Y4CoRhPd (P2/m)

This crystal was derived from Y4Ir2Pd (R-3m) by replacing 50% of the Ir by Co in an ordered pattern, then replacing Ir by Rh.

The geometry is from r2SCAN (our DFT code, 500 eV cutoff) under symmetry constraints. Values from the hybrid HSE06 (our DFT code) and PBEsol (our DFT code) follow a separate relaxation.

Computing times, on virtual CPUs of a shared AMD EPYC server
Method | k-points | One run
r2SCAN (our DFT code) | 7×4×4 | 2.1 min on 1 CPU
PBEsol (our DFT code) | 7×4×4 | 80 s on 1 CPU
r2SCAN (our DFT code, second run) | 7×4×4 | 80 s on 1 CPU
HSE06 (our DFT code) | 7×4×4 | 71 s on 8 CPUs
HSEsol+SOC (our DFT code) | 7×4×4 | 6.2 min on 16 CPUs
One run is the wall time to compute the 14-atom cell from scratch, at fixed geometry with those k-points, plus any analysis of its bands, orbitals and charges, which differs between methods.

The properties listed below are for a state with no moment on Co. HSE06 tends to make a metal's bands too wide and its moments too large, so a GGA is often nearer to measurement. The density of states is a broadened average over interpolated bands, and can be 20% or more from the value at the Fermi level itself.

data_Y4CoRhPd
_symmetry_space_group_name_H-M 'P2/m'
_symmetry_Int_Tables_number 10
_cell_length_a 8.307
_cell_length_b 4.791
_cell_length_c 8.32
_cell_angle_alpha 90
_cell_angle_beta 109.47
_cell_angle_gamma 90
loop_
_atom_site_label
_atom_site_fract_x
_atom_site_fract_y
_atom_site_fract_z
Y1 0.1249 0 0.3844
Y2 0.3699 0.5 0.6209
Y3 0.1231 0.5 0.8639
Y4 0.3797 0 0.1327
Pd1 0 0 0
Pd2 0.5 0.5 0
Co1 0.749 0 0.2452
Rh1 0.249 0.5 0.247

Formation energy (eV/atom): r2SCAN gives −0.514, HSE06 gives −0.552, PBEsol gives −0.508
Volume per atom (Å³): r2SCAN gives 22.30, HSE06 gives 22.27, PBEsol gives 21.60
Bulk modulus (GPa): r2SCAN gives 83, PBEsol gives 86
Density of states within 0.4 eV of E_F (states/eV per atom): r2SCAN gives 0.53, HSE06 gives 0.42, PBEsol gives 0.60
Shear modulus (GPa): r2SCAN gives 33, PBEsol gives 33

It has no band gap in r2SCAN. It has none in HSE06 or HSEsol+SOC either. GAM in the program VASP disagrees on the formation energy, giving −0.207 eV/atom. The machine-learned potential SevenNet-l3i5 disagrees on the shear modulus, giving 17 GPa.

At 0 K, PBEsol finds no imaginary vibration at the zone centre, though the machine-learned potential SevenNet-l3i5 finds a vibration that is very soft or unstable.